Ti3W3Ru7 (R3m)

The starting structure is that of Nb6Co7 (R-3m), with Co replaced by Ru and Nb replaced by equal parts of Ti and W in one ordered arrangement.

How was it computed?
We optimised the atoms and lattice with plane-wave PBEsol in VASP, keeping the symmetry. For comparison we relaxed it with the machine-learned potential PET-OMat-S.

Computing times, on virtual CPUs of a shared server
Method | k-points | One run
PBEsol (VASP) | 7×7×7 | 2.5 min on 6 CPUs
PET-OMat-S | n/a | under 1 s on 1 CPU
One run is the wall time to compute the 13-atom cell from scratch, at fixed geometry with those k-points, plus any analysis of its bands, orbitals and charges, which differs between methods.

A machine-learned potential finds that this structure, once disturbed, distorts and gains at least 8 meV per atom. The density of states is a broadened average over interpolated bands, and can be 20% or more from the value at the Fermi level itself.

Where are the atoms?
The crystal is trigonal (R3m). Its primitive cell in POSCAR format:
Ti3W3Ru7
1.0
-2.5073 -4.3427 0
5.0145 0 0
0 2.8951 8.8183
Ti Ru W
3 7 3
Direct
0.3324 0.1662 0.4986
0.9027 0.4513 0.354
0.0977 0.5489 0.6466
0.9988 0.9994 0.9983
0.6758 0.0906 0.7664
0.1811 0.0906 0.7664
0.6758 0.5852 0.7664
0.3242 0.9082 0.2324
0.8165 0.9082 0.2324
0.3242 0.4159 0.2324
0.6667 0.8333 0.5
0.7001 0.3501 0.0502
0.3041 0.652 0.9561

What does the calculation predict?
Method | Formation energy (eV/atom) | Volume per atom (Å³) | Density of states within 0.4 eV of E_F (states/eV per atom)
PBEsol | 0.018 | 14.77 | 1.19
PET-OMat-S | 0.009 | 15.23 | n/a

It has no band gap in PBEsol.

What is known of its stability?
At 0 K, PET-OMat-S finds it unstable, with imaginary vibration at the zone centre (down to 83i cm⁻¹).